Relaxed structures: ZrTiSb2

Films of ZrTiSb2 were cut with (001) or (100) faces. Each has the bulk's composition, and bare surfaces. The in-plane lattice was held at the bulk's, and all atoms relaxed.

ZrTiSb2 (P21), relaxed in r2SCAN+SOC:
{"group": "P2_1", "cell": {"a": 5.542, "b": 5.553, "c": 5.545, "beta": 90.34}, "sites": [["Sb", "2a", 0.164, 0.2985, 0.5899], ["Sb", "2a", 0.3463, 0.9847, 0.0975], ["Ti", "2a", 0.3581, 0.7835, 0.6094], ["Zr", "2a", 0.1439, 0.4999, 0.1077]]}

The (001) surface of ZrTiSb2 (P21), 11.0 Å film, relaxed in r2SCAN:
16
Lattice="5.5409 0 0 0 5.5538 0 0 0 22.8942" pbc="T T F"
Sb 2.329 0.154 6.198
Zr 1.507 2.97 6.797
Sb 4.517 4.252 7.748
Ti 3.583 1.517 8.298
Sb 0.894 1.638 9.215
Ti 2.059 4.398 9.234
Zr 4.689 5.423 10.716
Sb 3.595 2.604 10.944
Sb 1.858 5.38 11.951
Zr 0.763 2.646 12.178
Ti 3.394 1.621 13.661
Sb 4.559 4.414 13.679
Ti 1.87 4.294 14.596
Sb 0.936 1.475 15.146
Zr 3.946 0.193 16.097
Sb 3.123 2.931 16.696

The (001) surface of ZrTiSb2 (P21), 11.0 Å film, relaxed in PBEsol:
16
Lattice="5.4843 0 0 0 5.4953 0 0 0 22.8942" pbc="T T F"
Sb 2.07 0.185 6.323
Zr 1.429 2.946 6.842
Sb 4.459 4.262 7.811
Ti 3.57 1.517 8.282
Sb 0.887 1.587 9.248
Ti 2.003 4.3 9.287
Zr 4.635 5.351 10.725
Sb 3.565 2.563 10.937
Sb 1.832 5.31 11.958
Zr 0.762 2.604 12.169
Ti 3.394 1.553 13.607
Sb 4.51 4.335 13.646
Ti 1.827 4.265 14.612
Sb 0.938 1.515 15.083
Zr 3.968 0.198 16.052
Sb 3.327 2.933 16.572

The (001) surface of ZrTiSb2 (P21), 11.0 Å film, relaxed in r2SCAN+SOC:
16
Lattice="5.5416 0 0 0 5.5535 0 0 0 22.8942" pbc="T T F"
Sb 2.322 0.158 6.196
Zr 1.504 2.972 6.798
Sb 4.515 4.252 7.75
Ti 3.582 1.516 8.297
Sb 0.893 1.635 9.214
Ti 2.058 4.396 9.236
Zr 4.689 5.422 10.718
Sb 3.596 2.603 10.943
Sb 1.857 5.379 11.951
Zr 0.764 2.645 12.177
Ti 3.395 1.619 13.659
Sb 4.56 4.412 13.68
Ti 1.871 4.293 14.597
Sb 0.938 1.475 15.145
Zr 3.949 0.195 16.097
Sb 3.132 2.935 16.699

The (100) surface of ZrTiSb2 (P21), 11.0 Å film, relaxed in r2SCAN:
16
Lattice="5.5538 0 0 0 5.5438 0 0 0 22.3903" pbc="T T F"
Sb 2.066 3.263 6.183
Zr 2.628 0.539 6.613
Sb 5.366 0.59 7.417
Ti 4.383 3.383 7.785
Ti 1.538 2.184 9.14
Sb 2.632 4.977 9.312
Sb 4.4 2.226 10.318
Zr 5.495 4.926 10.355
Zr 2.719 0.529 12.036
Sb 1.623 3.23 12.072
Sb 5.409 0.478 13.078
Ti 4.315 3.272 13.25
Ti 1.606 2.073 14.605
Sb 2.589 4.866 14.973
Zr 5.405 4.916 15.777
Sb 4.843 2.193 16.207

The (100) surface of ZrTiSb2 (P21), 11.0 Å film, relaxed in PBEsol:
16
Lattice="5.4953 0 0 0 5.4871 0 0 0 22.3903" pbc="T T F"
Sb 1.851 3.339 6.409
Zr 2.655 0.662 6.674
Sb 5.34 0.579 7.48
Ti 4.351 3.343 7.782
Ti 1.544 2.137 9.179
Sb 2.637 4.915 9.331
Sb 4.368 2.197 10.318
Zr 5.461 4.872 10.363
Zr 2.713 0.528 12.027
Sb 1.62 3.203 12.072
Sb 5.384 0.485 13.06
Ti 4.291 3.263 13.212
Ti 1.603 2.057 14.608
Sb 2.593 4.821 14.91
Zr 5.403 4.738 15.717
Sb 4.599 2.061 15.981

The (100) surface of ZrTiSb2 (P21), 11.0 Å film, relaxed in r2SCAN+SOC:
16
Lattice="5.5535 0 0 0 5.5447 0 0 0 22.3903" pbc="T T F"
Sb 2.072 3.265 6.177
Zr 2.627 0.541 6.614
Sb 5.365 0.591 7.417
Ti 4.381 3.384 7.787
Ti 1.538 2.185 9.14
Sb 2.63 4.979 9.312
Sb 4.399 2.226 10.319
Zr 5.494 4.927 10.354
Zr 2.717 0.529 12.036
Sb 1.623 3.231 12.071
Sb 5.407 0.477 13.078
Ti 4.315 3.271 13.25
Ti 1.604 2.073 14.603
Sb 2.589 4.866 14.973
Zr 5.404 4.916 15.776
Sb 4.848 2.192 16.213
